Computed properties of CsClF2 (C2/m)

The starting structure is a calculated one from the Alexandria database (agm002060901).

The geometry is from PBEsol (our DFT code, 420 eV cutoff) under symmetry constraints. Single-point runs followed with the hybrid HSE06 (VASP). Values from the machine-learned potential PET-MAD-S 1.6+D3(BJ) and r2SCAN (our DFT code) follow a separate relaxation.

Computing times, on virtual CPUs of a shared AMD EPYC server
Method | k-points | One run
PBEsol (our DFT code) | 7×7×5 | 20 s on 1 CPU
r2SCAN (our DFT code) | 7×7×5 | 16 s on 1 CPU
r2SCAN0 (our DFT code) | 4×4×3 | 35 s on 1 CPU
HSE06 (VASP) | 4×4×3 | not given
RPA@r2SCAN (VASP) | n/a | not given
HSE06+BSE (VASP) | 7×7×5 | not given
PET-MAD-S 1.6+D3(BJ) | n/a | under 1 s on 1 CPU
One run is the wall time to compute the 4-atom cell from scratch, at fixed geometry with those k-points, plus any analysis of its bands, orbitals and charges, which differs between methods. The time of a method with +BSE in its name includes its semilocal bands and screening, but not the run whose gap it borrows. The RPA's time for a cell covers about twenty starts of its program, on the primitive cell and several k-meshes, which count as one run.

The crystal is monoclinic (C2/m). Its primitive cell in POSCAR format:
CsClF2
1.0
4.2266 -2.423 0.7175
4.2266 2.423 0.7175
0.461 0 5.576
F Cl Cs
2 1 1
Direct
0.3572 0.3572 0.811
0.6428 0.6428 0.189
0.5 0.5 0.5
0 0 0

Cs has 6 F at 2.98 to 3.02 Å.

Property | PBEsol | HSE06 | PET-MAD-S 1.6+D3(BJ) | r2SCAN
Band gap (eV) | 3.63 | 5.63 | n/a | 4.17
Formation energy (eV/atom) | −1.758 | n/a | −1.862 | −1.829
Volume per atom (Å³) | 28.15 | n/a | 27.58 | 28.48
Mean static permittivity | 6.0 | n/a | n/a | 5.3
Bulk modulus (GPa) | 11 | n/a | 14 | 10
Harmonic-mean electron mass (m_e) | 1.463 | n/a | n/a | 1.581
Long-wavelength refractive index | 1.47 | n/a | n/a | 1.45
Shear modulus (GPa) | 3 | n/a | 5 | 3

In PBEsol the gap is indirect; the valence edge is mainly Cl p and F p; the conduction edge is mainly Cl p and F p. LDA in the program GPAW has no result, as its relaxation didn't settle in 14 steps. Local-orbital optB88-vdW in the program CP2K has no result, as its relaxation didn't settle in 14 steps. Excitons were added by the Bethe-Salpeter equation (HSE06+BSE, in VASP), on r2SCAN bands moved rigidly to the gap of HSE06. In tests, such excitons' binding energies lay 10 to 90% above those of published calculations. The ions are held still. In a polar crystal their screening weakens the real binding, at times severalfold if it is well under 1 eV. In HSE06+BSE, the lowest direct exciton's binding energy is 4.86 eV. The binding energy counts from the smallest direct gap, and that exciton is dark or weak. The cohesive energies that follow leave out zero-point motion and spin-orbit coupling. Auxiliary-field quantum Monte Carlo (AFQMC, in our DFT code with VASP) gives a cohesive energy of 2.71 ± 0.08 eV/atom at the PBEsol geometry, while PBEsol gives 3.02, r2SCAN gives 2.74, Hartree-Fock gives 1.33 and the RPA on Hartree-Fock's orbitals gives 2.41.

At 0 K, PBEsol finds no imaginary vibration at the zone centre. The RPA's numerical error is about 5 meV per atom in a crystal with a clear gap and 15 in one without, or at times three times that, so it doesn't resolve smaller differences. In RPA@r2SCAN (VASP), at the PBEsol geometry and so with some strain energy, this crystal's formation energy from the elements is −1.753 eV/atom.